Relaxed structures from a DFT study of N on Se's site in GeSe (Pnma)

They can include metastable forms and reference structures, such as a clean host or a free molecule. Learned potentials proposed many of the starting structures, and made any amorphous part.

A periodic cell (Ge24NSe23, charge -1), relaxed in r2SCAN+rVV10:
48
Lattice="0 -3.7969 -9.0978 0 -11.3908 0 -10.9665 0 -4.5489" pbc="T T T"
Se -9.346 -12.321 -11.548
Se -9.272 -8.538 -11.451
Se -9.332 -4.732 -11.499
Ge -6.817 -8.497 -10.781
Ge -6.927 -12.686 -10.584
Ge -6.912 -4.292 -10.567
Ge -1.359 -12.366 -9.579
Ge -1.33 -8.56 -9.601
Ge -1.328 -4.774 -9.613
N -7.526 -2.8 -9.516
Se -7.184 -10.463 -9.127
Se -7.163 -6.567 -9.125
Se -3.838 -12.398 -9.011
Se -3.811 -8.588 -9.023
Se -3.81 -4.78 -9.016
Ge -9.333 -2.836 -8.869
Ge -9.598 -6.634 -8.559
Ge -9.612 -10.437 -8.548
Ge -4.17 -10.496 -7.34
Ge -4.151 -6.696 -7.345
Ge -4.13 -2.906 -7.311
Se -9.243 -12.393 -6.975
Se -9.235 -4.673 -6.991
Se -9.321 -8.518 -6.848
Se -1.689 -10.457 -6.73
Se -1.666 -6.68 -6.74
Se -1.648 -2.862 -6.748
Ge -6.812 -12.312 -6.303
Ge -6.837 -8.495 -6.317
Ge -6.81 -4.67 -6.31
Ge -1.29 -12.356 -5.061
Ge -1.244 -4.761 -5.086
Ge -1.339 -8.562 -5.047
Se -7.129 -10.423 -4.638
Se -7.09 -6.592 -4.616
Se -7.133 -2.809 -4.584
Se -3.785 -12.392 -4.484
Se -3.814 -8.586 -4.47
Se -3.743 -4.785 -4.461
Ge -9.622 -10.449 -4.094
Ge -9.566 -6.619 -4.077
Ge -9.591 -2.847 -4.048
Ge -4.182 -10.505 -2.801
Ge -4.154 -6.686 -2.797
Ge -4.142 -2.902 -2.794
Se -1.687 -10.466 -2.168
Se -1.678 -6.675 -2.17
Se -1.663 -2.872 -2.191

A periodic cell (Ge24NSe23, charge +1), relaxed in r2SCAN+rVV10:
48
Lattice="0 -3.7969 -9.0978 0 -11.3908 0 -10.9665 0 -4.5489" pbc="T T T"
Ge -9.889 -14.241 -12.978
Ge -9.755 -10.407 -13.048
Ge -9.774 -6.629 -13.015
Se -9.301 -12.321 -11.396
Se -9.276 -8.527 -11.369
Se -9.255 -4.725 -11.356
Ge -6.742 -8.475 -10.862
Ge -6.829 -12.61 -10.708
Ge -6.778 -4.314 -10.693
N -7.379 -2.78 -9.668
Ge -1.327 -12.385 -9.614
Se -7.05 -10.441 -9.195
Se -7.042 -6.538 -9.186
Se -3.793 -12.413 -9.014
Se -3.749 -8.595 -9.003
Se -3.755 -4.807 -9.023
Ge -9.062 -2.82 -8.832
Ge -9.502 -10.393 -8.746
Ge -9.483 -6.622 -8.727
Ge -4.121 -2.932 -7.356
Ge -4.141 -10.51 -7.338
Ge -4.109 -6.71 -7.336
Se -9.213 -12.405 -7.168
Se -9.217 -4.618 -7.151
Se -9.294 -8.509 -7.007
Se -1.675 -10.472 -6.689
Se -1.649 -6.677 -6.681
Se -1.68 -2.864 -6.654
Ge -6.863 -8.509 -6.268
Ge -6.799 -12.314 -6.211
Ge -6.795 -4.685 -6.233
Ge -1.403 -12.335 -4.965
Ge -1.389 -8.573 -4.991
Ge -1.365 -4.776 -4.975
Se -7.404 -10.415 -4.633
Se -7.256 -6.6 -4.604
Se -7.286 -2.814 -4.578
Se -3.875 -8.589 -4.461
Se -3.841 -4.813 -4.461
Se -3.883 -12.397 -4.446
Ge -4.157 -10.494 -2.768
Ge -4.179 -6.703 -2.765
Ge -4.159 -2.931 -2.759
Se -1.645 -10.479 -2.209
Se -1.677 -6.702 -2.197
Se -1.659 -2.877 -2.217
Ge -1.304 -4.781 -0.551
Ge -1.287 -0.981 -0.55

A periodic cell (Ge24NSe23, atomic moments summing to 0.7 μB), relaxed in r2SCAN+rVV10:
48
Lattice="0 -3.7969 -9.0978 0 -11.3908 0 -10.9665 0 -4.5489" pbc="T T T"
Ge -9.751 -14.238 -13.084
Ge -9.664 -6.635 -13.095
Se -9.324 -12.31 -11.459
Se -9.283 -8.519 -11.401
Se -9.277 -4.732 -11.428
Ge -6.78 -8.486 -10.831
Ge -6.874 -12.639 -10.651
Ge -6.829 -4.305 -10.624
Ge -1.329 -12.376 -9.608
Ge -1.306 -8.575 -9.635
N -7.45 -2.786 -9.593
Se -7.107 -10.441 -9.162
Se -7.098 -6.558 -9.157
Se -3.803 -12.406 -9.025
Se -3.765 -8.59 -9.005
Se -3.772 -4.799 -9.02
Ge -9.202 -2.826 -8.845
Ge -9.547 -10.408 -8.646
Ge -9.534 -6.625 -8.644
Ge -4.14 -2.919 -7.351
Ge -4.156 -10.508 -7.345
Ge -4.13 -6.703 -7.338
Se -9.232 -12.404 -7.08
Se -9.228 -4.637 -7.074
Se -9.289 -8.512 -6.928
Se -1.689 -10.472 -6.701
Se -1.664 -6.676 -6.695
Se -1.684 -2.873 -6.687
Ge -6.807 -12.305 -6.275
Ge -6.833 -8.496 -6.289
Ge -6.799 -4.678 -6.284
Ge -1.382 -12.352 -5.001
Ge -1.38 -8.573 -5.009
Ge -1.342 -4.772 -5.005
Se -7.265 -10.413 -4.629
Se -7.174 -6.595 -4.604
Se -7.2 -2.803 -4.599
Se -3.859 -12.397 -4.456
Se -3.858 -8.601 -4.464
Se -3.82 -4.802 -4.461
Ge -9.656 -6.601 -4.009
Ge -4.165 -10.504 -2.767
Ge -4.174 -6.705 -2.778
Ge -4.161 -2.919 -2.766
Se -1.65 -10.478 -2.201
Se -1.676 -6.691 -2.195
Se -1.663 -2.882 -2.211
Ge -1.293 -0.984 -0.541

A periodic cell (Ge24NSe23, atomic moments summing to 0.7 μB), relaxed in r2SCAN+rVV10:
48
Lattice="0 -3.7969 -9.0978 0 -11.3908 0 -10.9665 0 -4.5489" pbc="T T T"
Ge -9.707 -14.227 -13.121
Ge -9.655 -6.627 -13.095
Se -9.276 -12.309 -11.499
Se -9.24 -4.713 -11.463
Se -9.249 -8.523 -11.424
Ge -6.769 -8.474 -10.789
Ge -6.842 -12.641 -10.599
Ge -6.824 -4.301 -10.572
Ge -1.383 -12.356 -9.584
Ge -1.336 -8.56 -9.626
Ge -1.334 -4.77 -9.628
N -7.442 -2.783 -9.565
Se -7.145 -10.432 -9.133
Se -7.15 -6.543 -9.125
Se -3.845 -12.402 -8.979
Se -3.796 -8.584 -8.996
Se -3.8 -4.783 -8.997
Ge -9.251 -2.793 -8.892
Ge -9.594 -10.398 -8.622
Ge -9.601 -6.609 -8.63
Ge -4.151 -10.493 -7.31
Ge -4.118 -6.697 -7.314
Ge -4.125 -2.921 -7.293
Se -9.254 -12.371 -7.059
Se -9.281 -4.626 -7.076
Se -9.331 -8.488 -6.915
Se -1.674 -10.455 -6.706
Se -1.642 -6.665 -6.706
Se -1.653 -2.849 -6.706
Ge -6.829 -12.284 -6.308
Ge -6.864 -8.462 -6.335
Ge -6.861 -4.636 -6.347
Ge -1.348 -12.337 -5.01
Ge -1.36 -8.558 -5.012
Ge -1.299 -4.751 -5.031
Se -7.24 -10.397 -4.668
Se -7.163 -6.548 -4.664
Se -7.207 -2.793 -4.628
Se -3.843 -12.374 -4.477
Se -3.853 -8.58 -4.476
Se -3.791 -4.782 -4.47
Ge -9.63 -6.603 -4.028
Ge -4.205 -10.482 -2.794
Ge -4.204 -6.682 -2.805
Ge -4.185 -2.898 -2.796
Se -1.716 -10.457 -2.168
Se -1.728 -6.674 -2.176
Se -1.706 -2.868 -2.197

A periodic cell (Ge24NSe23, charge -1), relaxed in r2SCAN+rVV10:
48
Lattice="0 -3.7969 -9.0978 0 -11.3908 0 -10.9665 0 -4.5489" pbc="T T T"
Ge -9.774 -14.254 -13.055
Se -9.282 -8.514 -11.479
Se -9.357 -12.355 -11.395
Se -9.272 -4.732 -11.42
Ge -6.784 -8.491 -10.895
Ge -6.813 -12.579 -10.792
Ge -6.744 -4.425 -10.764
Ge -1.307 -8.558 -9.557
Ge -1.445 -12.419 -9.484
Ge -1.47 -4.719 -9.494
N -7.065 -2.834 -9.487
Se -7.103 -10.445 -9.236
Se -7.1 -6.59 -9.215
Se -4.01 -12.34 -9.148
Se -4.029 -4.802 -9.121
Se -3.796 -8.571 -9.032
Ge -8.999 -2.852 -8.888
Ge -9.523 -10.432 -8.603
Ge -9.534 -6.626 -8.604
Ge -5.564 -2.864 -8.128
Ge -4.243 -10.517 -7.395
Ge -4.219 -6.658 -7.382
Se -9.077 -12.422 -7.059
Se -9.085 -4.649 -7.045
Se -9.213 -8.52 -6.894
Se -1.743 -10.497 -6.789
Se -1.718 -6.633 -6.776
Se -1.905 -2.864 -6.767
Ge -6.711 -12.275 -6.213
Ge -6.771 -8.519 -6.222
Ge -6.714 -4.737 -6.22
Ge -1.287 -12.444 -5.17
Ge -1.293 -4.657 -5.157
Ge -1.36 -8.562 -5.143
Se -7.242 -10.403 -4.571
Se -7.076 -2.821 -4.583
Se -3.75 -12.388 -4.452
Se -7.092 -6.66 -4.5
Se -3.782 -8.588 -4.432
Se -3.747 -4.792 -4.447
Ge -9.559 -2.808 -4.065
Ge -9.571 -6.682 -4.007
Ge -4.078 -10.522 -2.793
Ge -4.072 -2.907 -2.756
Ge -4.042 -6.68 -2.717
Se -1.63 -10.478 -2.123
Se -1.567 -6.699 -2.111
Se -1.61 -2.847 -2.114

A periodic cell (Ge48NSe47, charge -1), relaxed in r2SCAN+rVV10:
96
Lattice="-10.9665 0 9.0978 10.9665 0 9.0978 0 11.3908 9.0978" pbc="T T T"
Se -1.618 0.94 2.279
Ge -1.31 2.838 3.982
N 3.542 0.952 4.158
Ge 1.71 0.949 4.772
Ge 1.402 4.727 5.091
Ge -4.098 0.94 6.286
Se 1.693 2.783 6.697
Se -1.59 0.938 6.839
Se 1.613 6.654 6.797
Se -1.603 4.729 6.852
Ge 4.144 2.844 7.334
Ge -1.354 2.823 8.553
Ge -1.351 6.625 8.566
Se 3.895 4.753 9.034
Se -7.124 0.954 9.058
Se 3.881 0.958 9.074
Se -3.864 2.835 9.134
Se 7.11 2.842 9.136
Se -3.86 6.621 9.137
Ge -9.654 0.952 9.633
Ge 1.381 0.959 9.613
Ge 1.397 4.758 9.609
Ge 1.385 8.563 9.605
Ge -4.152 0.94 10.842
Ge 6.842 0.939 10.838
Ge -4.134 4.727 10.847
Ge 6.837 4.743 10.841
Ge -4.128 8.523 10.838
Se -9.393 2.853 11.312
Se 1.624 2.864 11.326
Se 1.642 6.667 11.315
Se 1.577 10.439 11.303
Se -1.627 0.94 11.424
Se -1.622 4.722 11.412
Se -1.624 8.522 11.397
Ge 4.129 2.876 11.889
Ge -6.829 6.552 11.92
Ge 4.14 6.744 11.928
Ge -6.895 2.455 12.15
Ge 4.076 10.844 12.153
Ge -1.367 2.832 13.124
Ge -1.356 6.63 13.106
Ge -1.309 10.434 13.083
Se 3.888 0.958 13.586
Se -7.091 4.678 13.65
Se 3.887 4.778 13.599
Se -7.084 8.518 13.589
Se -3.879 2.829 13.696
Se 7.13 2.833 13.668
Se -3.865 6.632 13.683
Se 7.108 6.636 13.683
Se 3.878 8.615 13.653
Se -3.833 10.435 13.674
Ge 1.383 0.957 14.147
Ge 1.382 4.768 14.165
Ge 1.404 8.575 14.193
Ge -4.114 0.945 15.42
Ge -4.135 4.737 15.394
Ge 6.855 4.721 15.375
Ge -4.117 8.543 15.376
Ge 6.832 8.527 15.396
Se 1.69 10.509 15.81
Se 1.627 2.854 15.855
Se 1.616 6.645 15.897
Se -1.607 0.939 15.961
Se -1.623 4.743 15.958
Se -1.61 8.54 15.955
Se 9.345 8.525 15.959
Ge 4.121 6.637 16.433
Ge -6.847 6.663 16.425
Ge 4.141 10.458 16.437
Ge 4.13 2.841 16.454
Ge -6.84 10.461 16.451
Ge -1.347 2.843 17.663
Ge -1.357 6.643 17.665
Ge -1.351 10.443 17.653
Ge 9.619 10.427 17.664
Se 3.897 8.55 18.14
Se 3.886 4.733 18.156
Se -3.867 6.646 18.233
Se -7.081 8.563 18.15
Se -3.862 10.438 18.229
Se 7.11 10.43 18.23
Ge 1.386 4.73 18.702
Ge 1.4 8.542 18.703
Ge -4.134 8.543 19.942
Se 1.638 6.629 20.407
Se 1.626 10.441 20.418
Se -1.625 4.751 20.491
Se -1.623 8.545 20.512
Ge 4.129 10.431 20.987
Ge -1.352 6.639 22.206
Ge -1.367 10.435 22.223
Se -3.879 10.444 22.803
Ge 1.381 8.531 23.26
Se 1.626 10.447 24.947

A periodic cell (Ge48NSe47, charge +1), relaxed in r2SCAN+rVV10:
96
Lattice="-10.9665 0 9.0978 10.9665 0 9.0978 0 11.3908 9.0978" pbc="T T T"
Se -1.624 0.932 2.306
N 3.496 0.971 4.047
Ge -1.32 2.817 4.011
Ge 1.72 0.972 4.79
Ge 1.382 4.737 5.039
Ge -4.13 0.94 6.287
Se 1.715 2.78 6.627
Se 1.624 6.636 6.751
Se -1.63 0.935 6.859
Se -1.632 4.728 6.863
Ge 4.18 2.844 7.322
Ge -1.366 2.823 8.554
Ge -1.364 6.628 8.567
Se -7.174 0.957 8.994
Se 3.853 0.96 9.027
Se 3.855 4.736 9
Se -3.868 2.834 9.137
Se -3.865 6.636 9.139
Se 7.115 2.838 9.151
Ge -9.682 0.965 9.59
Ge 1.349 0.964 9.597
Ge 1.351 4.752 9.606
Ge 1.349 8.548 9.58
Ge -4.199 0.948 10.84
Ge 6.836 0.939 10.846
Ge -4.153 4.739 10.838
Ge -4.133 8.532 10.843
Ge 6.841 4.736 10.85
Se -9.313 2.876 11.231
Se 1.632 2.858 11.307
Se 1.65 6.664 11.293
Se 1.643 10.454 11.25
Se -1.681 0.943 11.421
Se -1.644 4.732 11.41
Se -1.628 8.528 11.411
Ge 4.135 2.871 11.879
Ge -6.835 6.587 11.865
Ge 4.152 6.729 11.884
Ge -6.881 2.492 12.096
Ge 4.077 10.842 12.09
Ge -1.364 2.835 13.106
Ge -1.355 6.627 13.11
Ge -1.336 10.43 13.111
Se 3.851 0.955 13.563
Se -7.122 4.699 13.575
Se 3.857 4.78 13.569
Se -7.125 8.521 13.556
Se 3.864 8.629 13.582
Se -3.866 2.839 13.704
Se 7.139 2.834 13.687
Se -3.861 6.63 13.681
Se 7.126 6.636 13.683
Se -3.842 10.432 13.688
Ge 1.358 0.958 14.14
Ge 1.361 4.776 14.135
Ge 1.399 8.584 14.118
Ge -4.13 0.945 15.394
Ge -4.147 4.747 15.391
Ge 6.834 4.735 15.377
Ge -4.137 8.531 15.376
Ge 6.831 8.534 15.382
Se 1.709 10.54 15.709
Se 1.635 2.865 15.827
Se 1.622 6.675 15.833
Se -1.643 0.944 15.974
Se -1.644 4.738 15.97
Se -1.638 8.546 15.971
Se 9.33 8.532 15.968
Ge 4.134 2.855 16.411
Ge -6.841 6.654 16.416
Ge 4.126 6.664 16.389
Ge -6.831 10.444 16.423
Ge 4.175 10.476 16.407
Ge -1.352 2.844 17.667
Ge -1.357 6.644 17.664
Ge -1.372 10.444 17.665
Ge 9.606 10.431 17.668
Se 3.851 4.76 18.096
Se -7.118 8.556 18.125
Se 3.853 8.578 18.081
Se -3.875 10.444 18.244
Se 7.11 10.433 18.239
Se -3.854 6.645 18.256
Ge 1.359 4.766 18.65
Ge 1.352 8.569 18.682
Ge -4.154 8.538 19.953
Se 1.64 6.656 20.358
Se 1.624 10.457 20.394
Se -1.62 4.727 20.516
Se -1.644 8.539 20.514
Ge 4.125 10.434 20.971
Ge -1.338 6.633 22.205
Ge -1.354 10.437 22.207
Se -3.858 10.443 22.795
Ge 1.35 8.534 23.246
Se 1.639 10.443 24.925

A periodic cell (Ge48NSe47, atomic moments summing to 0.7 μB), relaxed in r2SCAN+rVV10:
96
Lattice="-10.9665 0 9.0978 10.9665 0 9.0978 0 11.3908 9.0978" pbc="T T T"
Se -1.629 0.935 2.321
Ge -1.326 2.825 4.029
N 3.52 0.977 4.08
Ge 1.734 0.974 4.79
Ge 1.403 4.751 5.053
Ge -4.111 0.933 6.308
Se 1.71 2.788 6.648
Se 1.626 6.653 6.773
Se -1.609 0.935 6.864
Se -1.616 4.729 6.872
Ge 4.172 2.857 7.324
Ge -1.353 2.824 8.567
Ge -1.351 6.63 8.578
Se -7.16 0.967 9.036
Se 3.865 0.971 9.04
Se 3.867 4.749 9.013
Se -3.856 2.83 9.147
Se -3.853 6.626 9.146
Se 7.122 2.835 9.151
Ge -9.673 0.968 9.624
Ge 1.367 0.967 9.61
Ge 1.372 4.76 9.613
Ge 1.36 8.56 9.601
Ge 6.839 0.933 10.85
Ge -4.159 0.937 10.856
Ge -4.137 4.729 10.853
Ge 6.846 4.734 10.853
Ge -4.123 8.522 10.85
Se -9.337 2.879 11.279
Se 1.637 2.866 11.319
Se 1.649 6.669 11.31
Se 1.628 10.454 11.287
Se -1.642 0.94 11.429
Se -1.631 4.726 11.418
Se -1.621 8.53 11.421
Ge 4.138 2.882 11.893
Ge -6.823 6.602 11.896
Ge 4.15 6.735 11.903
Ge -6.881 2.499 12.109
Ge 4.086 10.851 12.111
Ge -1.354 2.834 13.123
Ge -1.35 6.627 13.118
Ge -1.335 10.431 13.127
Se 3.86 0.969 13.586
Se -7.1 4.709 13.608
Se 3.869 4.785 13.589
Se -7.106 8.542 13.583
Se 3.878 8.624 13.611
Se -3.86 2.825 13.707
Se 7.134 2.831 13.698
Se -3.853 6.629 13.696
Se 7.125 6.636 13.695
Se -3.841 10.429 13.697
Ge 1.413 8.581 14.138
Ge 1.366 0.967 14.158
Ge 1.37 4.779 14.158
Ge -4.111 0.939 15.417
Ge -4.133 4.734 15.398
Ge 6.85 4.73 15.393
Ge -4.119 8.528 15.394
Ge 6.837 8.53 15.397
Se 1.71 10.54 15.735
Se 1.637 2.87 15.851
Se 1.628 6.676 15.862
Se -1.62 0.94 15.981
Se -1.63 4.74 15.974
Se -1.617 8.537 15.972
Se 9.339 8.531 15.973
Ge 4.135 2.862 16.443
Ge -6.839 6.672 16.424
Ge 4.131 6.663 16.411
Ge -6.833 10.465 16.449
Ge 4.171 10.485 16.415
Ge -1.345 2.843 17.676
Ge -1.349 6.638 17.677
Ge -1.354 10.438 17.669
Ge 9.618 10.428 17.678
Se 3.863 4.763 18.129
Se -7.109 8.566 18.143
Se 3.867 8.582 18.098
Se 7.117 10.428 18.246
Se -3.85 6.638 18.252
Se -3.859 10.434 18.25
Ge 1.37 4.767 18.685
Ge 1.374 8.569 18.7
Ge -4.136 8.531 19.958
Se 1.646 6.661 20.392
Se 1.635 10.459 20.412
Se -1.616 4.729 20.523
Se -1.63 8.538 20.523
Ge 4.135 10.452 20.988
Ge -1.34 6.632 22.219
Ge -1.35 10.434 22.222
Se -3.856 10.444 22.806
Ge 1.364 8.547 23.261
Se 1.636 10.455 24.949

A periodic cell (Ge24NSe23, charge +1), relaxed in HSE06:
48
Lattice="0 -3.7969 -9.0978 0 -11.3908 0 -10.9665 0 -4.5489" pbc="T T T"
Ge -9.796 -14.245 -13.036
Ge -9.663 -10.419 -13.044
Ge -9.677 -6.638 -13.013
Se -9.412 -12.339 -11.391
Se -9.234 -8.535 -11.351
Se -9.317 -4.722 -11.37
Ge -6.703 -8.488 -10.823
Ge -6.917 -12.578 -10.739
Ge -6.851 -4.381 -10.708
Ge -1.402 -8.565 -9.66
N -7.393 -2.796 -9.646
Se -7.073 -10.472 -9.185
Se -7.061 -6.546 -9.176
Se -3.804 -12.4 -9.055
Se -3.848 -8.599 -9.035
Se -3.824 -4.783 -9.047
Ge -9.525 -10.354 -8.798
Ge -9.516 -6.659 -8.789
Ge -8.611 -2.818 -8.362
Ge -4.143 -10.513 -7.368
Ge -4.165 -6.7 -7.37
Ge -4.137 -2.896 -7.383
Se -9.203 -12.367 -7.093
Se -9.203 -4.661 -7.075
Se -9.3 -8.502 -7.026
Se -1.693 -10.465 -6.734
Se -1.707 -6.676 -6.735
Se -1.726 -2.883 -6.713
Ge -6.87 -8.502 -6.32
Ge -6.654 -12.265 -6.101
Ge -6.627 -4.726 -6.079
Ge -1.433 -12.348 -5.037
Ge -1.398 -8.559 -5.047
Ge -1.435 -4.789 -5.031
Se -7.32 -10.365 -4.603
Se -3.912 -12.372 -4.483
Se -3.853 -8.603 -4.491
Se -7.165 -6.661 -4.545
Se -3.91 -4.797 -4.484
Se -7.19 -2.799 -4.503
Ge -4.151 -10.477 -2.779
Ge -4.192 -6.728 -2.803
Ge -4.217 -2.9 -2.793
Se -1.662 -10.487 -2.221
Se -1.713 -6.669 -2.232
Se -1.745 -2.891 -2.243
Ge -1.342 -8.566 -0.565
Ge -1.369 -1.007 -0.571

A periodic cell (Ge24NSe23, charge -1), relaxed in HSE06:
48
Lattice="0 -3.7969 -9.0978 0 -11.3908 0 -10.9665 0 -4.5489" pbc="T T T"
Se -9.349 -12.32 -11.541
Se -9.332 -4.729 -11.497
Se -9.268 -8.532 -11.441
Ge -6.824 -8.496 -10.775
Ge -6.947 -12.687 -10.572
Ge -6.932 -4.283 -10.554
Ge -1.36 -12.369 -9.587
Ge -1.336 -8.568 -9.61
Ge -1.331 -4.777 -9.62
N -7.546 -2.795 -9.509
Se -7.18 -10.457 -9.125
Se -7.164 -6.566 -9.125
Se -3.829 -12.399 -9.013
Se -3.805 -8.587 -9.027
Se -3.805 -4.781 -9.02
Ge -9.337 -2.832 -8.867
Ge -9.599 -10.432 -8.533
Ge -9.584 -6.626 -8.542
Ge -4.162 -10.495 -7.347
Ge -4.144 -6.697 -7.349
Ge -4.111 -2.907 -7.313
Se -9.235 -12.393 -6.97
Se -9.237 -4.662 -6.985
Se -9.316 -8.515 -6.838
Se -1.64 -2.872 -6.75
Se -1.691 -10.461 -6.741
Se -1.669 -6.682 -6.746
Ge -6.82 -12.296 -6.286
Ge -6.842 -8.497 -6.31
Ge -6.818 -4.688 -6.301
Ge -1.294 -12.361 -5.071
Ge -1.339 -8.567 -5.057
Ge -1.251 -4.769 -5.087
Se -7.136 -10.412 -4.624
Se -7.093 -6.598 -4.612
Se -7.139 -2.816 -4.598
Se -3.777 -12.392 -4.488
Se -3.807 -8.585 -4.478
Se -3.739 -4.789 -4.475
Ge -9.623 -10.444 -4.089
Ge -9.56 -6.614 -4.068
Ge -9.587 -2.845 -4.044
Ge -4.169 -10.502 -2.813
Ge -4.15 -6.685 -2.808
Ge -4.136 -2.908 -2.809
Se -1.686 -10.468 -2.176
Se -1.685 -6.682 -2.176
Se -1.677 -2.878 -2.19

A periodic cell (Ge24NSe23, net moment 1 μB), relaxed in HSE06:
48
Lattice="0 -3.7969 -9.0978 0 -11.3908 0 -10.9665 0 -4.5489" pbc="T T T"
Ge -9.699 -14.243 -13.113
Ge -9.634 -6.638 -13.093
Se -9.346 -12.329 -11.473
Se -9.262 -8.535 -11.416
Se -9.277 -4.729 -11.442
Ge -6.786 -8.492 -10.811
Ge -6.918 -12.639 -10.647
Ge -6.869 -4.324 -10.611
Ge -1.36 -12.368 -9.608
Ge -1.351 -8.571 -9.629
Ge -1.344 -4.784 -9.633
N -7.475 -2.794 -9.586
Se -7.135 -10.459 -9.16
Se -7.13 -6.561 -9.147
Se -3.823 -12.404 -9.027
Se -3.805 -8.593 -9.02
Se -3.807 -4.786 -9.029
Ge -9.138 -2.825 -8.759
Ge -9.573 -10.404 -8.647
Ge -9.57 -6.641 -8.65
Ge -4.153 -10.505 -7.35
Ge -4.13 -6.698 -7.347
Ge -4.118 -2.909 -7.338
Se -9.23 -12.391 -7.056
Se -9.241 -4.652 -7.059
Se -9.313 -8.512 -6.923
Se -1.69 -10.468 -6.723
Se -1.664 -6.673 -6.724
Se -1.674 -2.873 -6.725
Ge -6.791 -12.296 -6.262
Ge -6.852 -8.497 -6.325
Ge -6.792 -4.693 -6.279
Ge -1.368 -12.358 -5.035
Ge -1.369 -8.566 -5.037
Ge -1.337 -4.767 -5.042
Se -7.231 -10.405 -4.639
Se -7.139 -6.601 -4.619
Se -7.182 -2.816 -4.602
Se -3.835 -12.388 -4.473
Se -3.835 -8.592 -4.481
Se -3.806 -4.795 -4.474
Ge -9.612 -6.621 -4.021
Ge -4.146 -10.491 -2.786
Ge -4.167 -6.703 -2.801
Ge -4.159 -2.911 -2.789
Se -1.663 -10.475 -2.19
Se -1.697 -6.681 -2.196
Se -1.694 -2.882 -2.205

A periodic cell (Ge24NSe23, charge +1), relaxed in DD-RSH-CAM:
48
Lattice="0 -3.7969 -9.0978 0 -11.3908 0 -10.9665 0 -4.5489" pbc="T T T"
Ge -9.748 -10.421 -13.012
Ge -9.776 -6.643 -12.984
Ge -9.884 -14.241 -12.948
Se -9.312 -12.326 -11.367
Se -9.258 -8.538 -11.344
Se -9.235 -4.736 -11.347
Ge -6.728 -8.475 -10.85
Ge -6.84 -12.599 -10.691
Ge -6.781 -4.322 -10.676
N -7.366 -2.78 -9.691
Ge -1.33 -12.375 -9.63
Se -7.058 -10.444 -9.193
Se -7.049 -6.535 -9.178
Se -3.799 -12.416 -9.028
Se -3.777 -8.609 -9.021
Se -3.772 -4.802 -9.043
Ge -8.998 -2.817 -8.819
Ge -9.517 -10.382 -8.738
Ge -9.501 -6.626 -8.737
Ge -4.146 -10.518 -7.35
Ge -4.116 -6.713 -7.352
Ge -4.116 -2.93 -7.362
Se -9.186 -12.396 -7.17
Se -9.201 -4.618 -7.166
Se -9.28 -8.492 -7.004
Se -1.684 -10.476 -6.704
Se -1.653 -6.678 -6.698
Se -1.692 -2.873 -6.665
Ge -6.852 -8.503 -6.266
Ge -6.784 -12.291 -6.181
Ge -6.786 -4.7 -6.21
Ge -1.408 -12.341 -4.976
Ge -1.378 -8.574 -5.004
Ge -1.357 -4.783 -4.983
Se -7.413 -10.402 -4.619
Se -7.246 -6.601 -4.588
Se -7.294 -2.815 -4.581
Se -3.859 -8.592 -4.472
Se -3.836 -4.807 -4.464
Se -3.887 -12.384 -4.448
Ge -4.146 -10.478 -2.763
Ge -4.184 -6.709 -2.776
Ge -4.168 -2.925 -2.763
Se -1.649 -10.474 -2.218
Se -1.694 -6.697 -2.217
Se -1.683 -2.885 -2.226
Ge -1.326 -4.784 -0.564
Ge -1.307 -0.986 -0.571

A periodic cell (Ge24NSe23, charge -1), relaxed in DD-RSH-CAM:
48
Lattice="0 -3.7969 -9.0978 0 -11.3908 0 -10.9665 0 -4.5489" pbc="T T T"
Se -9.352 -12.319 -11.537
Se -9.336 -4.73 -11.492
Se -9.269 -8.532 -11.438
Ge -6.813 -8.495 -10.777
Ge -6.945 -12.687 -10.566
Ge -6.93 -4.281 -10.549
Ge -1.352 -12.37 -9.586
Ge -1.326 -8.568 -9.61
Ge -1.324 -4.776 -9.62
N -7.539 -2.794 -9.507
Se -7.18 -10.458 -9.122
Se -7.164 -6.565 -9.123
Se -3.833 -12.4 -9.018
Se -3.806 -8.588 -9.031
Se -3.811 -4.78 -9.025
Ge -9.331 -2.832 -8.873
Ge -9.61 -10.432 -8.532
Ge -9.595 -6.627 -8.542
Ge -4.172 -10.496 -7.347
Ge -4.153 -6.698 -7.349
Ge -4.119 -2.907 -7.31
Se -9.234 -12.398 -6.97
Se -9.237 -4.658 -6.984
Se -9.318 -8.514 -6.832
Se -1.636 -2.872 -6.754
Se -1.691 -10.461 -6.745
Se -1.667 -6.682 -6.75
Ge -6.809 -12.295 -6.284
Ge -6.832 -8.496 -6.31
Ge -6.808 -4.687 -6.3
Ge -1.281 -12.362 -5.07
Ge -1.329 -8.567 -5.057
Ge -1.235 -4.767 -5.087
Se -7.135 -10.412 -4.619
Se -7.091 -6.597 -4.61
Se -7.139 -2.815 -4.593
Se -3.777 -12.393 -4.491
Se -3.808 -8.586 -4.481
Se -3.737 -4.789 -4.478
Ge -9.633 -10.443 -4.09
Ge -9.569 -6.614 -4.071
Ge -9.598 -2.845 -4.046
Ge -4.184 -10.502 -2.812
Ge -4.16 -6.685 -2.809
Ge -4.146 -2.91 -2.809
Se -1.688 -10.469 -2.18
Se -1.684 -6.683 -2.18
Se -1.677 -2.878 -2.194
